Relaxed structures: NiSbS

In NiSbS, every Ni atom was replaced by Co or Pd. Each began in the structure of NiSbS, and the atoms and the lattice relaxed within its symmetry.

NiSbS (P213), relaxed in PBEsol (VASP):
{"group": "P2_13", "cell": {"a": 5.857}, "sites": [["Ni", "4a", 0.0216, 0.0216, 0.0216], ["S", "4a", 0.1205, 0.8795, 0.3795], ["Sb", "4a", 0.1318, 0.6318, 0.8682]]}

NiSbS (P213), relaxed in LDA (GPAW):
{"group": "P2_13", "cell": {"a": 5.802}, "sites": [["Ni", "4a", 0.0209, 0.0209, 0.0209], ["S", "4a", 0.1207, 0.8793, 0.3793], ["Sb", "4a", 0.132, 0.632, 0.868]]}

CoSbS (P213), relaxed in PBEsol (VASP):
{"group": "P2_13", "cell": {"a": 5.755}, "sites": [["Co", "4a", 0.0209, 0.0209, 0.0209], ["S", "4a", 0.1237, 0.8763, 0.3763], ["Sb", "4a", 0.1297, 0.6297, 0.8703]]}

CoSbS (P213), relaxed in LDA (GPAW):
{"group": "P2_13", "cell": {"a": 5.707}, "sites": [["Co", "4a", 0.0203, 0.0203, 0.0203], ["S", "4a", 0.1236, 0.8764, 0.3764], ["Sb", "4a", 0.1296, 0.6296, 0.8704]]}

PdSbS (P213), relaxed in PBEsol (VASP):
{"group": "P2_13", "cell": {"a": 6.161}, "sites": [["Pd", "4a", 0.0139, 0.0139, 0.0139], ["S", "4a", 0.1123, 0.8877, 0.3877], ["Sb", "4a", 0.1241, 0.6241, 0.8759]]}

PdSbS (P213), relaxed in LDA (GPAW):
{"group": "P2_13", "cell": {"a": 6.112}, "sites": [["Pd", "4a", 0.0135, 0.0135, 0.0135], ["S", "4a", 0.1123, 0.8877, 0.3877], ["Sb", "4a", 0.1243, 0.6243, 0.8757]]}

PdSbS (P213), held on the lattice of NiSbS, relaxed in PBEsol (VASP):
{"group": "P2_13", "cell": {"a": 5.857}, "sites": [["Pd", "4a", 0.0202, 0.0202, 0.0202], ["S", "4a", 0.1113, 0.8887, 0.3887], ["Sb", "4a", 0.1318, 0.6318, 0.8682]]}

PdSbS (P213), held on the lattice of NiSbS, relaxed in LDA (GPAW):
{"group": "P2_13", "cell": {"a": 5.802}, "sites": [["Pd", "4a", 0.0198, 0.0198, 0.0198], ["S", "4a", 0.1113, 0.8887, 0.3887], ["Sb", "4a", 0.1316, 0.6316, 0.8684]]}
